Relaxed structures: ZnS

A uniaxial stress strained ZnS along [0001]. Positive strain is tensile. The atoms and the rest of the lattice relaxed, so that the only stress is the imposed one.

ZnS (P63mc), -1.5% uniaxial strain along [0001], relaxed in PBE:
{"group": "P6_3mc", "cell": {"a": 3.862, "c": 18.592}, "sites": [["S", "2a", 0, 0, 0.1257], ["S", "2b", "1/3", "2/3", 0.2922], ["S", "2b", "1/3", "2/3", 0.9587], ["Zn", "2a", 0, 0, 0.4995], ["Zn", "2b", "1/3", "2/3", 0.1662], ["Zn", "2b", "1/3", "2/3", 0.8327]]}

ZnS (P63mc), -3% uniaxial strain along [0001], relaxed in PBE:
{"group": "P6_3mc", "cell": {"a": 3.876, "c": 18.309}, "sites": [["S", "2a", 0, 0, 0.1263], ["S", "2b", "1/3", "2/3", 0.2928], ["S", "2b", "1/3", "2/3", 0.9593], ["Zn", "2a", 0, 0, 0.4989], ["Zn", "2b", "1/3", "2/3", 0.1656], ["Zn", "2b", "1/3", "2/3", 0.8321]]}

ZnS (P63mc), -4.5% uniaxial strain along [0001], relaxed in PBE:
{"group": "P6_3mc", "cell": {"a": 3.891, "c": 18.026}, "sites": [["S", "2a", 0, 0, 0.1271], ["S", "2b", "1/3", "2/3", 0.2935], ["S", "2b", "1/3", "2/3", 0.9599], ["Zn", "2a", 0, 0, 0.4982], ["Zn", "2b", "1/3", "2/3", 0.165], ["Zn", "2b", "1/3", "2/3", 0.8313]]}

ZnS (P63mc), -4.5% uniaxial strain along [0001], other dimensions held, relaxed in PBE:
{"group": "P6_3mc", "cell": {"a": 3.848, "c": 18.026}, "sites": [["S", "2a", 0, 0, 0.1268], ["S", "2b", "1/3", "2/3", 0.2932], ["S", "2b", "1/3", "2/3", 0.9596], ["Zn", "2a", 0, 0, 0.4985], ["Zn", "2b", "1/3", "2/3", 0.1653], ["Zn", "2b", "1/3", "2/3", 0.8316]]}
